Crystal record: Ti3CoNi2Si3 (P3m1)

The starting structure is that of NiSi2 (Fm-3m), with 1/3 of the Ni replaced by Co and 1/2 of the Si replaced by Ti in one ordered arrangement.

Structure relaxed by r2SCAN in the program VASP. Relaxed separately: PBEsol (VASP) and the machine-learned potential MACE-MPA-0.

Computing times, on virtual CPUs of a shared AMD EPYC server
Method | k-points | One run
r2SCAN (VASP) | 11×11×3 | not given
r2SCAN (GPAW) | 11×11×3 | 5.2 min on 8 CPUs
PBEsol (VASP) | 11×11×3 | not given
OFR2 (VASP) | 11×11×3 | not given
SCAN (VASP) | 11×11×3 | not given
MACE-MPA-0 | n/a | under 1 s on 1 CPU
One run is the wall time to compute the 9-atom cell from scratch, at fixed geometry with those k-points, plus any analysis of its bands, orbitals and charges, which differs between methods.

The properties listed below are for a state with no moment on Co or Ni. The density of states is a broadened average over interpolated bands, and can be 20% or more from the value at the Fermi level itself.

The crystal is trigonal (P3m1). Its primitive cell in extended XYZ format, in Å:
9
Lattice="3.793 0 0 -1.8965 3.2848 0 0 0 10.4254" pbc="T T T"
Si 1.897 1.095 9.498
Si 0 0 7.964
Si 0 2.19 0.768
Ti 0 2.19 6.242
Ti 1.897 1.095 4.362
Ti 0 0 2.427
Co 0 2.19 3.341
Ni 0 0 10.325
Ni 1.897 1.095 7.199

At 0 K, MACE-MPA-0 finds no imaginary vibration in a supercell of 36 atoms.

Formation energy (eV/atom): r2SCAN gives −0.318, PBEsol gives −0.385, MACE-MPA-0 gives −0.317
Volume per atom (Å³): r2SCAN gives 14.43, PBEsol gives 14.22, MACE-MPA-0 gives 14.68
Bulk modulus (GPa): MACE-MPA-0 gives 130
Density of states at E_F (states/eV per atom): r2SCAN gives 0.50, PBEsol gives 0.51

It has no band gap in r2SCAN, and the states at the Fermi level are mainly Ti d.